Relaxed structures: Ba4SbI5

Films of Ba4SbI5 were cut with (010) or (100) faces. Each has the bulk's composition, and bare surfaces. Indices refer to the conventional cell of the ordered crystal (C2/m). The in-plane lattice was held at the bulk's, and all atoms relaxed.

Ba4SbI5 (C2/m), relaxed in PBEsol (VASP):
{"group": "C2/m", "cell": {"a": 21.517, "b": 5.041, "c": 9.552, "beta": 110.26}, "sites": [["Ba", "4i", 0.003, 0.5, 0.2442], ["Ba", "4i", 0.1695, 0, 0.1342], ["I", "2c", 0, 0, 0.5], ["I", "4i", 0.1683, 0.5, 0.8802], ["I", "4i", 0.1721, 0.5, 0.3752], ["Sb", "2a", 0, 0, 0]]}

Ba4SbI5 (C2/m), relaxed in HSE06 (VASP):
{"group": "C2/m", "cell": {"a": 21.839, "b": 5.094, "c": 9.857, "beta": 107.57}, "sites": [["Ba", "4i", 0.0014, 0.5, 0.2402], ["Ba", "4i", 0.1652, 0, 0.1185], ["I", "2c", 0, 0, 0.5], ["I", "4i", 0.1683, 0.5, 0.3535], ["I", "4i", 0.1687, 0.5, 0.8721], ["Sb", "2a", 0, 0, 0]]}

The (010) surface of Ba4SbI5 (C2/m), 10.1 Å film, relaxed in r2SCAN (VASP):
40
Lattice="20.9074 -0.3197 0 -1.1671 9.7122 0 0 0 20.5604" pbc="T T F"
I 3.771 1.903 6.12
I 15.97 7.489 6.12
Sb 9.87 4.696 6.262
I 10.454 -0.16 6.455
I 18.184 2.921 6.483
Ba 6.657 4.046 6.529
Ba 13.083 5.346 6.529
I 1.557 6.471 6.483
Ba 0.615 2.86 7.191
Ba 19.126 6.533 7.191
Ba 10.264 2.399 8.632
Ba 9.476 6.993 8.632
I 13.872 2.755 8.701
I 5.868 6.637 8.701
Ba 17.436 0.028 8.803
Ba 2.305 9.365 8.803
Sb 0 0 8.949
I 6.778 2.131 9.429
I 12.962 7.262 9.429
I -0.584 4.856 9.647
I 10.454 -0.16 10.913
I 3.092 2.565 11.131
I 16.648 6.827 11.131
Sb 9.87 4.696 11.612
Ba 13.342 4.349 11.757
Ba 6.398 5.044 11.757
I 16.905 1.621 11.86
Ba 20.514 1.977 11.929
Ba -0.773 7.415 11.929
I 2.835 7.771 11.86
Ba 9.256 1.836 13.369
Ba 10.485 7.556 13.369
Ba 3.213 0.65 14.032
Ba 16.527 8.742 14.032
I 12.594 1.455 14.077
I -0.584 4.856 14.106
I 7.146 7.937 14.077
Sb 0 0 14.299
I 6.099 2.793 14.44
I 13.641 6.6 14.44

The (010) surface of Ba4SbI5 (C2/m), 10.1 Å film, relaxed in PBEsol (VASP):
40
Lattice="20.2972 0.0057 0 -0.9852 9.4966 0 0 0 20.5604" pbc="T T F"
I 3.808 1.788 6.233
I 15.504 7.714 6.233
Sb 9.656 4.751 6.295
I 10.149 0.003 6.51
I 17.701 3.221 6.535
I 1.611 6.282 6.535
Ba 6.479 4.094 6.607
Ba 12.833 5.409 6.607
Ba 0.704 2.792 7.244
Ba 18.608 6.711 7.244
Ba 10.049 2.514 8.664
I 13.63 2.776 8.666
I 5.682 6.726 8.666
Ba 9.263 6.989 8.664
Ba 16.886 0.485 8.811
Ba 2.426 9.018 8.811
Sb 0 0 8.958
I 6.661 2.405 9.54
I 12.651 7.097 9.54
I -0.493 4.748 9.652
I 10.149 0.003 10.908
I 2.995 2.346 11.02
I 16.317 7.156 11.02
Sb 9.656 4.751 11.602
Ba 13.067 4.272 11.75
Ba 6.245 5.23 11.75
I 16.323 1.98 11.895
Ba 19.904 2.243 11.897
Ba -0.592 7.259 11.897
I 2.989 7.522 11.895
Ba 8.952 1.959 13.316
Ba 10.36 7.543 13.316
Ba 3.177 0.657 13.954
I 12.252 1.536 14.025
I 7.06 7.966 14.025
Ba 16.135 8.845 13.954
I -0.493 4.748 14.05
Sb 0 0 14.265
I 5.848 2.963 14.328
I 13.464 6.539 14.328

The (100) surface of Ba4SbI5 (C2/m), 10.1 Å film, relaxed in r2SCAN (VASP):
10
Lattice="5.1015 0 0 0 9.7808 0 0 0 19.9575" pbc="T T F"
I 0 6.064 6.388
I 0 1.405 6.491
Ba 2.551 3.736 6.625
Ba 0 6.183 9.924
Ba 0 1.448 10.034
Sb 2.551 3.815 9.979
I 2.551 8.706 9.979
Ba 2.551 3.895 13.332
I 0 6.225 13.466
I 0 1.567 13.569

The (100) surface of Ba4SbI5 (C2/m), 10.1 Å film, relaxed in PBEsol (VASP):
10
Lattice="5.0426 0 0 0 9.5476 0 0 0 19.9575" pbc="T T F"
I 0 5.938 6.461
I 0 1.377 6.55
Ba 2.521 3.658 6.669
Ba 0 6.05 9.932
Ba 0 1.399 10.026
Sb 2.521 3.724 9.979
I 2.521 8.498 9.979
Ba 2.521 3.79 13.288
I 0 6.071 13.407
I 0 1.511 13.496

The (100) surface of Ba4SbI5 (C2/m), 10.1 Å film, relaxed in HSE06 (VASP):
10
Lattice="5.0945 0 0 0 9.8484 0 0 0 19.9575" pbc="T T F"
I 0 6.065 6.389
I 0 1.445 6.496
Ba 2.547 3.757 6.636
Ba 0 6.214 9.922
Ba 0 1.47 10.036
Sb 2.547 3.842 9.979
I 2.547 8.766 9.979
Ba 2.547 3.927 13.321
I 0 6.239 13.462
I 0 1.618 13.569
